Relaxed structures: ScMnPt2

Biaxial strain was applied to ScMnPt2 in the (001) plane. Positive strain is tensile. The atoms and the rest of the lattice relaxed, so that the only stress is the imposed one.

ScMnPt2 (P4/mmm), spin-polarized, relaxed in WC (GPAW) (doubtful):
{"group": "P4/mmm", "cell": {"a": 4.072, "c": 3.732}, "sites": [["Mn", "1c", 0.5, 0.5, 0], ["Pt", "2e", 0, 0.5, 0.5], ["Sc", "1a", 0, 0, 0]]}

ScMnPt2 (P4/mmm), -1.2% biaxial strain in the (001) plane, spin-polarized, relaxed in PBEsol (VASP) (doubtful):
{"group": "P4/mmm", "cell": {"a": 4.013, "c": 3.768}, "sites": [["Mn", "1c", 0.5, 0.5, 0], ["Pt", "2e", 0, 0.5, 0.5], ["Sc", "1a", 0, 0, 0]]}

ScMnPt2 (P4/mmm), -1.2% biaxial strain in the (001) plane, spin-polarized, relaxed in WC (GPAW):
{"group": "P4/mmm", "cell": {"a": 4.023, "c": 3.775}, "sites": [["Mn", "1c", 0.5, 0.5, 0], ["Pt", "2e", 0, 0.5, 0.5], ["Sc", "1a", 0, 0, 0]]}

ScMnPt2 (P4/mmm), -2.4% biaxial strain in the (001) plane, spin-polarized, relaxed in PBEsol (VASP) (doubtful):
{"group": "P4/mmm", "cell": {"a": 3.964, "c": 3.814}, "sites": [["Mn", "1c", 0.5, 0.5, 0], ["Pt", "2e", 0, 0.5, 0.5], ["Sc", "1a", 0, 0, 0]]}

ScMnPt2 (P4/mmm), -2.4% biaxial strain in the (001) plane, spin-polarized, relaxed in WC (GPAW):
{"group": "P4/mmm", "cell": {"a": 3.974, "c": 3.822}, "sites": [["Mn", "1c", 0.5, 0.5, 0], ["Pt", "2e", 0, 0.5, 0.5], ["Sc", "1a", 0, 0, 0]]}

ScMnPt2 (P4/mmm), -3.6% biaxial strain in the (001) plane, spin-polarized, relaxed in PBEsol (VASP):
{"group": "P4/mmm", "cell": {"a": 3.915, "c": 3.863}, "sites": [["Mn", "1c", 0.5, 0.5, 0], ["Pt", "2e", 0, 0.5, 0.5], ["Sc", "1a", 0, 0, 0]]}

ScMnPt2 (P4/mmm), -3.6% biaxial strain in the (001) plane, spin-polarized, relaxed in WC (GPAW):
{"group": "P4/mmm", "cell": {"a": 3.925, "c": 3.871}, "sites": [["Mn", "1c", 0.5, 0.5, 0], ["Pt", "2e", 0, 0.5, 0.5], ["Sc", "1a", 0, 0, 0]]}

ScMnPt2 (P4/mmm), -3.6% biaxial strain in the (001) plane, other dimensions held, spin-polarized, relaxed in PBEsol (VASP) (doubtful):
{"group": "P4/mmm", "cell": {"a": 3.915, "c": 3.725}, "sites": [["Mn", "1c", 0.5, 0.5, 0], ["Pt", "2e", 0, 0.5, 0.5], ["Sc", "1a", 0, 0, 0]]}

ScMnPt2 (P4/mmm), -3.6% biaxial strain in the (001) plane, other dimensions held, spin-polarized, relaxed in WC (GPAW) (doubtful):
{"group": "P4/mmm", "cell": {"a": 3.925, "c": 3.732}, "sites": [["Mn", "1c", 0.5, 0.5, 0], ["Pt", "2e", 0, 0.5, 0.5], ["Sc", "1a", 0, 0, 0]]}
